Trigonal Mo2RhAl9 from first principles

This crystal was modelled from Mo2CuAl9 (P312; itself made from MoAl5 by substitution) by replacing Cu by Rh.

Method
The geometry is from r2SCAN (500 eV cutoff) under symmetry constraints. Values from the hybrid HSE06 and PBEsol follow a separate relaxation.

Computing times, on virtual CPUs of a shared AMD EPYC server
Method | k-points | One run
r2SCAN | 8×8×4 | 63 s on 1 CPU
PBEsol | 8×8×4 | 31 s on 1 CPU
r2SCAN+SOC | 8×8×4 | 2.9 min on 1 CPU
HSE06 | 8×8×4 | 2 min on 6 CPUs
One run is the wall time to compute the 12-atom cell from scratch, at fixed geometry with those k-points, plus any analysis of its bands, orbitals and charges, which differs between methods.

The resistivity is only the part that phonons cause in a perfect, ordered crystal, by the Boltzmann equation with harmonic phonons and no thermal expansion. In tests, half of 74 compounds measured 1.1 to 2 times r2SCAN's value, or 1.2 to 2.1 times PBEsol's, in part from their defects. A quarter measured more, carbides often several times as much, and a few about a third less than was computed. The mean over directions is the inverse of the mean conductivity, and is near a polycrystal's value. HSE06 tends to make a metal's bands too wide and its moments too large, so a GGA is often nearer to measurement.

Properties
Property | r2SCAN | HSE06 | PBEsol
Formation energy (eV/atom) | −0.322 | −0.345 | −0.293
Volume per atom (Å³) | 14.90 | 14.88 | 14.87
Resistivity from phonons at 300 K (mean over directions), in μΩ cm | 45.1 | n/a | 46.2
Bulk modulus (GPa) | n/a | n/a | 141

It has no band gap in r2SCAN. It has none in HSE06 either.

Stability
At 0 K, r2SCAN finds no imaginary vibration in a supercell of 216 atoms.

Structure
{"space_group": "P312 (No. 149)", "abc_angstrom": [4.848, 4.848, 8.785], "angles": [90, 90, 120], "sites": [["Al", "6l", 0.0107, 0.3419, 0.2548], ["Al", "1b", 0, 0, 0.5], ["Al", "1e", 0.6667, 0.3333, 0], ["Al", "1a", 0, 0, 0], ["Rh", "1d", 0.3333, 0.6667, 0.5], ["Mo", "1c", 0.3333, 0.6667, 0], ["Mo", "1f", 0.6667, 0.3333, 0.5]]}